Tetragonal KLiAl2Si2 from first principles

KLiAl2Si2 was modelled from KNaAl2Si2 (P4mm) by replacing Na by Li.

Method
r2SCAN: meta-GGA DFT (VASP), gave the structure
PBEsol: plane-wave DFT (Quantum ESPRESSO), relaxed for itself
SevenNet-0: machine-learned potential, relaxed for itself
LDA: plane-wave DFT (GPAW), relaxed for itself

Computing times, on virtual CPUs of a shared Intel Xeon server
Method | k-points | One run
r2SCAN (VASP) | 9×9×5 | not given
r2SCAN (GPAW) | 9×9×5 | 90 s on 4 CPUs
PBEsol (Quantum ESPRESSO) | 9×9×5 | not given
LDA (GPAW) | 9×9×5 | 59 s on 2 CPUs
r2SCAN+rVV10 (VASP) | 9×9×5 | not given
HSE12 (VASP) | 5×5×3 | not given
HSE06 (VASP) | 8×8×6 | not given
SevenNet-0 | n/a | under 1 s on 1 CPU
One run is the wall time to compute the 6-atom cell from scratch, at fixed geometry with those k-points, plus any analysis of its bands, orbitals and charges, which differs between methods. HSE06 (VASP) takes its exact exchange from every second k-point along each axis.

The density of states is a broadened average over interpolated bands, and can be 20% or more from the value at the Fermi level itself.

Structure
The crystal is tetragonal, P4mm (No. 99), with a = 4.065 Å, c = 8.335 Å. Its sites are Li 1b (1/2, 1/2, 0.365); Al 2c (0, 1/2, 0.614); Si 1a (0, 0, 0.421), 1b (1/2, 1/2, 0.793); K 1a (0, 0, 0.002).

Properties
Property | Method and value
Formation energy (eV/atom) | r2SCAN gives −0.146, PBEsol gives −0.103, SevenNet-0 gives −0.139, LDA gives −0.123
Volume per atom (Å³) | r2SCAN gives 22.95, PBEsol gives 22.46, SevenNet-0 gives 23.47, LDA gives 21.66
Bulk modulus (GPa) | SevenNet-0 gives 21
Density of states at E_F (states/eV per atom) | r2SCAN gives 0.12, PBEsol gives 0.15, LDA gives 0.15

It has no band gap in r2SCAN, and the states at the Fermi level are mainly Si p. It has none in HSE06 either.

Stability
At 0 K, SevenNet-0 finds it unstable, with imaginary vibration in a supercell of 24 atoms (down to 56i cm⁻¹).